Relaxed structures: In2Hf2O7

In In2Hf2O7, a fraction x of the In atoms was replaced by Y. Every composition used one cell of 11 atoms with 2 of these sites, and the atoms and the lattice relaxed.

In2Hf2O7 (C2/m), relaxed in AM05 (SIESTA):
{"group": "C2/m", "cell": {"a": 6.773, "b": 9.12, "c": 5.483, "beta": 99.79}, "sites": [["Hf", "4i", 0.2428, 0.5, 0.5978], ["In", "4g", 0, 0.308, 0], ["O", "2c", 0, 0, 0.5], ["O", "4i", 0.0583, 0.5, 0.2651], ["O", "8j", 0.2347, 0.181, 0.2053]]}

YInHf2O7 (C2), relaxed in AM05 (SIESTA):
{"group": "C2", "cell": {"a": 6.798, "b": 9.309, "c": 5.498, "beta": 99.29}, "sites": [["Hf", "4c", 0.2429, 0.5002, 0.599], ["In", "2a", 0, 0.3115, 0], ["O", "2b", 0, 0.9716, 0.5], ["O", "4c", 0.0589, 0.5067, 0.27], ["O", "4c", 0.223, 0.1772, 0.2088], ["O", "4c", 0.2441, 0.827, 0.192], ["Y", "2a", 0, 0.6948, 0]]}

Y2Hf2O7 (C2/m), relaxed in PBEsol (VASP):
{"group": "C2/m", "cell": {"a": 6.842, "b": 9.416, "c": 5.51, "beta": 99.78}, "sites": [["Hf", "4i", 0.2421, 0.5, 0.6006], ["O", "2c", 0, 0, 0.5], ["O", "4i", 0.0576, 0.5, 0.2707], ["O", "8j", 0.2319, 0.1732, 0.2004], ["Y", "4g", 0, 0.3087, 0]]}

Y2Hf2O7 (C2/m), relaxed in AM05 (SIESTA):
{"group": "C2/m", "cell": {"a": 6.853, "b": 9.477, "c": 5.518, "beta": 100.12}, "sites": [["Hf", "4i", 0.2433, 0.5, 0.6021], ["O", "2c", 0, 0, 0.5], ["O", "4i", 0.0583, 0.5, 0.2712], ["O", "8j", 0.2315, 0.1723, 0.1989], ["Y", "4g", 0, 0.3092, 0]]}
